Tetragonal Hf4TiC5 from first principles

The starting structure is a calculated one from the Alexandria database (agm003658840).

Our DFT code relaxed the cell in r2SCAN, with our DFT code's soft PAW datasets, plane waves to 500 eV, Gaussian smearing of 0.1 eV. A copy was also relaxed with PBEsol (our DFT code) and the machine-learned potential MACE-MPA-0.

Computing times, on virtual CPUs of a shared AMD EPYC server
Method | k-points | One run
r2SCAN (our DFT code) | 7×7×7 | 51 s on 1 CPU
r2SCAN (VASP) | 7×7×7 | not given
PBEsol (our DFT code) | 7×7×7 | 34 s on 1 CPU
OFR2 (VASP) | 7×7×7 | not given
HSE06 (our DFT code) | 7×7×7 | 43 s on 8 CPUs
MACE-MPA-0 | n/a | under 1 s on 1 CPU
PBEsol+DMFT (w2dynamics) | 8×8×8 | not given
One run is the wall time to compute the 10-atom cell from scratch, at fixed geometry with those k-points, plus any analysis of its bands, orbitals and charges, which differs between methods. DMFT's k-points and times are for primitive cells, which can have fewer atoms, and one run covers its bands and all the iterations of its loop.

The formation energy's elemental references include diamond-cubic C. The density of states is a broadened average over interpolated bands, and can be 20% or more from the value at the Fermi level itself.

Property | r2SCAN | PBEsol | MACE-MPA-0
Formation energy (eV/atom) | −1.089 | −0.957 | −0.970
Volume per atom (Å³) | 12.06 | 11.80 | 12.19
Bulk modulus (GPa) | n/a | 249 | 269
Density of states at E_F (states/eV per atom) | 0.12 | 0.14 | n/a
Shear modulus (GPa) | n/a | 189 | 196
Debye temperature from elasticity (K) | n/a | 583 | 599
Highest phonon at Γ (cm⁻¹) | n/a | 660 | 645

It has no band gap in r2SCAN, and the states at the Fermi level are mainly C p and Hf d. It has none in HSE06 either. Dynamical mean-field theory (PBEsol+DMFT in w2dynamics; U = 3.7 eV and J = 0.57 eV on Ti d) describes the paramagnet at 600 K. Such results depend on U and J. The paramagnet is a Fermi liquid. It has a mass enhancement of 1.0 and no large unscreened d moment.

At 0 K, PBEsol finds no imaginary vibration at the zone centre.

The crystal is tetragonal (I4/m). Its primitive cell in POSCAR format:
Hf4TiC5
1.0
-3.6243 3.6243 -2.296
3.6243 -3.6243 -2.296
-3.6243 -3.6243 2.296
C Ti Hf
5 1 4
Direct
0.5 0.5 0
0.2951 0.9013 0.1965
0.7049 0.0987 0.8035
0.9013 0.7049 0.6062
0.0987 0.2951 0.3938
0 0 0
0.6001 0.7987 0.3987
0.3999 0.2013 0.6013
0.7987 0.3999 0.1986
0.2013 0.6001 0.8014